Relaxed structures: WCoPt2

Films of WCoPt2 with (100) faces were cut to different thicknesses. Each has the bulk's composition, and bare surfaces. Indices refer to the conventional cell of the ordered crystal (I4/mmm). On the tetragonal axes of the simpler crystal in which Co and W aren't told apart, (100) is of the type {110}. The in-plane lattice was held at the bulk's, and all atoms relaxed.

WCoPt2 (I4/mmm), spin-polarized, relaxed in PBEsol:
{"group": "I4/mmm", "cell": {"a": 3.77, "c": 7.788}, "sites": [["Co", "2b", 0, 0, 0.5], ["Pt", "4d", 0, 0.5, 0.25], ["W", "2a", 0, 0, 0]]}

The (100) surface of WCoPt2 (I4/mmm), 3.8 Å film, spin-polarized, relaxed in r2SCAN:
8
Lattice="7.8594 0 0 0 3.8009 0 0 0 14.8848" pbc="T T F"
Co 0 1.9 6.244
Pt 2.221 0 6.504
Pt 5.639 0 6.504
W 3.93 1.9 6.941
W 0 0 7.944
Pt 1.709 1.9 8.381
Pt 6.15 1.9 8.381
Co 3.93 0 8.641

The (100) surface of WCoPt2 (I4/mmm), 3.8 Å film, spin-polarized, relaxed in PBEsol:
8
Lattice="7.7882 0 0 0 3.7696 0 0 0 14.8848" pbc="T T F"
Pt 2.097 0 6.481
Pt 5.691 0 6.481
Co 0 1.885 6.568
W 3.894 1.885 6.865
W 0 0 8.02
Co 3.894 0 8.317
Pt 1.797 1.885 8.403
Pt 5.991 1.885 8.403

The (100) surface of WCoPt2 (I4/mmm), 5.7 Å film, spin-polarized, relaxed in r2SCAN:
12
Lattice="7.8594 0 0 0 3.8009 0 0 0 16.7696" pbc="T T F"
Pt 2.1 0 6.472
Pt 5.759 0 6.472
Co 0 1.9 6.503
W 3.93 1.9 6.549
W 0 0 8.385
Co 3.93 0 8.385
Pt 1.982 1.9 8.385
Pt 5.877 1.9 8.385
W 3.93 1.9 10.22
Pt 2.1 0 10.298
Pt 5.759 0 10.298
Co 0 1.9 10.267

The (100) surface of WCoPt2 (I4/mmm), 5.7 Å film, spin-polarized, relaxed in PBEsol:
12
Lattice="7.7882 0 0 0 3.7696 0 0 0 16.7696" pbc="T T F"
Pt 2.054 0 6.499
Pt 5.734 0 6.499
Co 0 1.885 6.637
W 3.894 1.885 6.558
W 0 0 8.385
Co 3.894 0 8.385
Pt 1.982 1.885 8.385
Pt 5.806 1.885 8.385
Co 0 1.885 10.133
W 3.894 1.885 10.212
Pt 2.054 0 10.271
Pt 5.734 0 10.271

The (100) surface of WCoPt2 (I4/mmm), 7.5 Å film, spin-polarized, relaxed in r2SCAN:
16
Lattice="7.8594 0 0 0 3.8009 0 0 0 18.6544" pbc="T T F"
Co 0 1.9 6.425
Pt 2.099 0 6.473
Pt 5.76 0 6.473
W 3.93 1.9 6.586
W 0 0 8.2
Co 3.93 0 8.379
Pt 1.976 1.9 8.377
Pt 5.883 1.9 8.377
Pt 1.953 0 10.278
Pt 5.906 0 10.278
Co 0 1.9 10.276
W 3.93 1.9 10.455
W 0 0 12.068
Co 3.93 0 12.23
Pt 1.831 1.9 12.182
Pt 6.029 1.9 12.182

The (100) surface of WCoPt2 (I4/mmm), 7.5 Å film, spin-polarized, relaxed in PBEsol:
16
Lattice="7.7882 0 0 0 3.7696 0 0 0 18.6544" pbc="T T F"
Pt 2.071 0 6.489
Pt 5.717 0 6.489
Co 0 1.885 6.62
W 3.894 1.885 6.624
W 0 0 8.181
Co 3.894 0 8.294
Pt 1.973 1.885 8.393
Pt 5.815 1.885 8.393
Pt 1.921 0 10.262
Pt 5.867 0 10.262
Co 0 1.885 10.36
W 3.894 1.885 10.473
W 0 0 12.031
Co 3.894 0 12.034
Pt 1.823 1.885 12.165
Pt 5.965 1.885 12.165
